Relaxed structures: Zr2CN

Biaxial strain was applied to Zr2CN in the (0001) plane. Positive strain is tensile. Indices refer to the conventional cell of the ordered crystal (R-3m). On the cubic axes of the simpler crystal in which C and N aren't told apart, (0001) is of the type {111}. The atoms and the rest of the lattice relaxed, so that the only stress is the imposed one.

Zr2CN (R-3m), -1.5% biaxial strain in the (0001) plane, relaxed in PBEsol (VASP):
{"group": "R-3m", "cell": {"a": 3.215, "c": 16.155}, "sites": [["C", "3a", 0, 0, 0], ["N", "3b", 0, 0, 0.5], ["Zr", "6c", 0, 0, 0.2507]]}

Zr2CN (R-3m), -0.75% biaxial strain in the (0001) plane, relaxed in PBEsol (VASP):
{"group": "R-3m", "cell": {"a": 3.239, "c": 16.077}, "sites": [["C", "3a", 0, 0, 0], ["N", "3b", 0, 0, 0.5], ["Zr", "6c", 0, 0, 0.2507]]}

Zr2CN (R-3m), +0.75% biaxial strain in the (0001) plane, relaxed in PBEsol (VASP):
{"group": "R-3m", "cell": {"a": 3.288, "c": 15.924}, "sites": [["C", "3a", 0, 0, 0], ["N", "3b", 0, 0, 0.5], ["Zr", "6c", 0, 0, 0.2506]]}

Zr2CN (R-3m), +1.5% biaxial strain in the (0001) plane, relaxed in PBEsol (VASP):
{"group": "R-3m", "cell": {"a": 3.312, "c": 15.847}, "sites": [["C", "3a", 0, 0, 0], ["N", "3b", 0, 0, 0.5], ["Zr", "6c", 0, 0, 0.2505]]}

Zr2CN (R-3m), +1.5% biaxial strain in the (0001) plane, other dimensions held, relaxed in PBEsol (VASP):
{"group": "R-3m", "cell": {"a": 3.312, "c": 16.001}, "sites": [["C", "3a", 0, 0, 0], ["N", "3b", 0, 0, 0.5], ["Zr", "6c", 0, 0, 0.2506]]}
